Relaxed structures: Pb7SiC4

Hydrostatic pressure was applied to Pb7SiC4. The atoms and the lattice relaxed at each pressure.

Pb7SiC4 (P3m1), unstable to distortion according to a learned potential, relaxed in r2SCAN+rVV10:
{"group": "P3m1", "cell": {"a": 3.614, "c": 25.417}, "sites": [["C", "1a", 0, 0, 0.0006], ["C", "1a", 0, 0, 0.3804], ["C", "1a", 0, 0, 0.7321], ["C", "1a", 0, 0, 0.7839], ["Pb", "1a", 0, 0, 0.0904], ["Pb", "1c", "2/3", "1/3", 0.2161], ["Pb", "1c", "2/3", "1/3", 0.3398], ["Pb", "1c", "2/3", "1/3", 0.5253], ["Pb", "1c", "2/3", "1/3", 0.6782], ["Pb", "1c", "2/3", "1/3", 0.8366], ["Pb", "1c", "2/3", "1/3", 0.9667], ["Si", "1a", 0, 0, 0.45]]}

Pb7SiC4 (P3m1), unstable to distortion according to a learned potential, relaxed in rVV10:
{"group": "P3m1", "cell": {"a": 3.702, "c": 25.675}, "sites": [["C", "1a", 0, 0, 0.0036], ["C", "1a", 0, 0, 0.3823], ["C", "1a", 0, 0, 0.729], ["C", "1a", 0, 0, 0.78], ["Pb", "1a", 0, 0, 0.0935], ["Pb", "1c", "2/3", "1/3", 0.2131], ["Pb", "1c", "2/3", "1/3", 0.3408], ["Pb", "1c", "2/3", "1/3", 0.5286], ["Pb", "1c", "2/3", "1/3", 0.6739], ["Pb", "1c", "2/3", "1/3", 0.8349], ["Pb", "1c", "2/3", "1/3", 0.9691], ["Si", "1a", 0, 0, 0.4513]]}

Pb7SiC4 (P3m1), at 2 GPa, relaxed in r2SCAN+rVV10:
{"group": "P3m1", "cell": {"a": 3.57, "c": 24.975}, "sites": [["C", "1a", 0, 0, 0.0007], ["C", "1a", 0, 0, 0.3809], ["C", "1a", 0, 0, 0.7307], ["C", "1a", 0, 0, 0.7834], ["Pb", "1a", 0, 0, 0.0916], ["Pb", "1c", "2/3", "1/3", 0.2149], ["Pb", "1c", "2/3", "1/3", 0.3394], ["Pb", "1c", "2/3", "1/3", 0.5285], ["Pb", "1c", "2/3", "1/3", 0.676], ["Pb", "1c", "2/3", "1/3", 0.8365], ["Pb", "1c", "2/3", "1/3", 0.9659], ["Si", "1a", 0, 0, 0.4515]]}

Pb7SiC4 (P3m1), at 2 GPa, relaxed in rVV10:
{"group": "P3m1", "cell": {"a": 3.645, "c": 25.286}, "sites": [["C", "1a", 0, 0, 0.0031], ["C", "1a", 0, 0, 0.3822], ["C", "1a", 0, 0, 0.7286], ["C", "1a", 0, 0, 0.7804], ["Pb", "1a", 0, 0, 0.094], ["Pb", "1c", "2/3", "1/3", 0.2128], ["Pb", "1c", "2/3", "1/3", 0.3399], ["Pb", "1c", "2/3", "1/3", 0.5309], ["Pb", "1c", "2/3", "1/3", 0.6729], ["Pb", "1c", "2/3", "1/3", 0.8356], ["Pb", "1c", "2/3", "1/3", 0.9677], ["Si", "1a", 0, 0, 0.4521]]}

Pb7SiC4 (P3m1), at 4 GPa, relaxed in r2SCAN+rVV10:
{"group": "P3m1", "cell": {"a": 3.529, "c": 24.681}, "sites": [["C", "1a", 0, 0, 0.0007], ["C", "1a", 0, 0, 0.3809], ["C", "1a", 0, 0, 0.7302], ["C", "1a", 0, 0, 0.7836], ["Pb", "1a", 0, 0, 0.0924], ["Pb", "1c", "2/3", "1/3", 0.214], ["Pb", "1c", "2/3", "1/3", 0.3386], ["Pb", "1c", "2/3", "1/3", 0.5305], ["Pb", "1c", "2/3", "1/3", 0.675], ["Pb", "1c", "2/3", "1/3", 0.8367], ["Pb", "1c", "2/3", "1/3", 0.9652], ["Si", "1a", 0, 0, 0.4521]]}

Pb7SiC4 (P3m1), at 4 GPa, relaxed in rVV10:
{"group": "P3m1", "cell": {"a": 3.595, "c": 25.016}, "sites": [["C", "1a", 0, 0, 0.0028], ["C", "1a", 0, 0, 0.3819], ["C", "1a", 0, 0, 0.7285], ["C", "1a", 0, 0, 0.7808], ["Pb", "1a", 0, 0, 0.0943], ["Pb", "1c", "2/3", "1/3", 0.2125], ["Pb", "1c", "2/3", "1/3", 0.339], ["Pb", "1c", "2/3", "1/3", 0.5327], ["Pb", "1c", "2/3", "1/3", 0.6724], ["Pb", "1c", "2/3", "1/3", 0.8362], ["Pb", "1c", "2/3", "1/3", 0.9667], ["Si", "1a", 0, 0, 0.4523]]}

Pb7SiC4 (P3m1), at 8 GPa, relaxed in r2SCAN+rVV10:
{"group": "P3m1", "cell": {"a": 3.459, "c": 24.282}, "sites": [["C", "1a", 0, 0, 0.001], ["C", "1a", 0, 0, 0.3806], ["C", "1a", 0, 0, 0.7297], ["C", "1a", 0, 0, 0.7839], ["Pb", "1a", 0, 0, 0.0933], ["Pb", "1c", "2/3", "1/3", 0.2127], ["Pb", "1c", "2/3", "1/3", 0.3371], ["Pb", "1c", "2/3", "1/3", 0.5341], ["Pb", "1c", "2/3", "1/3", 0.6738], ["Pb", "1c", "2/3", "1/3", 0.8373], ["Pb", "1c", "2/3", "1/3", 0.9641], ["Si", "1a", 0, 0, 0.4525]]}

Pb7SiC4 (P3m1), at 8 GPa, relaxed in rVV10:
{"group": "P3m1", "cell": {"a": 3.512, "c": 24.635}, "sites": [["C", "1a", 0, 0, 0.0028], ["C", "1a", 0, 0, 0.3812], ["C", "1a", 0, 0, 0.7284], ["C", "1a", 0, 0, 0.7816], ["Pb", "1a", 0, 0, 0.0949], ["Pb", "1c", "2/3", "1/3", 0.212], ["Pb", "1c", "2/3", "1/3", 0.3373], ["Pb", "1c", "2/3", "1/3", 0.5356], ["Pb", "1c", "2/3", "1/3", 0.6716], ["Pb", "1c", "2/3", "1/3", 0.837], ["Pb", "1c", "2/3", "1/3", 0.9651], ["Si", "1a", 0, 0, 0.4523]]}
